Crystal record: TaV5W2 (I4/mmm)

TaV5W2 was derived from TiV5W2 (I4/mmm) by replacing Ti by Ta.

The geometry is from r2SCAN (our DFT code, 500 eV cutoff) under symmetry constraints. Values from the hybrid HSE06 (our DFT code) and PBEsol (our DFT code) follow a separate relaxation.

Computing times, on virtual CPUs of a shared AMD EPYC server
Method | k-points | One run
r2SCAN (our DFT code) | 10×10×10 | 65 s on 1 CPU
PBEsol (our DFT code) | 10×10×10 | 43 s on 1 CPU
rMS-RPBEl (VASP) | 10×10×10 | not given
r2SCAN+SOC (our DFT code) | 10×10×10 | 87 s on 2 CPUs
HSE06 (our DFT code) | 8×8×8 | 44 s on 8 CPUs
HISS (our DFT code) | 8×8×8 | 56 s on 8 CPUs
One run is the wall time to compute the 8-atom cell from scratch, at fixed geometry with those k-points, plus any analysis of its bands, orbitals and charges, which differs between methods.

The resistivity is only the part that phonons cause in a perfect, ordered crystal, by the Boltzmann equation with harmonic phonons and no thermal expansion. In tests, half of 74 compounds measured 1.1 to 2 times r2SCAN's value, or 1.2 to 2.1 times PBEsol's, in part from their defects. A quarter measured more, carbides often several times as much, and a few about a third less than was computed. Spin-orbit coupling is left out, and can matter with Ta or W: in tests with Ta, W, Re, Ir and Pt, leaving it out put the resistivity 4 to 36% low. The mean over directions is the inverse of the mean conductivity, and is near a polycrystal's value. HSE06 tends to make a metal's bands too wide and its moments too large, so a GGA is often nearer to measurement.

The crystal is tetragonal (I4/mmm). Its primitive cell in fractional coordinates:
a, b, c = 5.319, 5.319, 5.319 Å; α, β, γ = 109.41°, 109.41°, 109.6°
Ta 0 0 0
V 0.5 0.5 0
V 0.5 0.5 0.5
V 0.5 0 0
V 0 0 0.5
V 0 0.5 0
W 0.5 0 0.5
W 0 0.5 0.5

Property | r2SCAN | HSE06 | PBEsol
Formation energy (eV/atom) | −0.017 | −0.015 | −0.018
Volume per atom (Å³) | 14.48 | 14.34 | 14.19
Resistivity from phonons at 300 K (mean over directions), in μΩ cm | 17.1 | n/a | 14.8
Bulk modulus (GPa) | n/a | n/a | 228

It has no band gap in r2SCAN, and the states at the Fermi level are mainly V d. It has none in HSE06 or HISS either.

At 0 K, r2SCAN finds no imaginary vibration in a supercell of 64 atoms.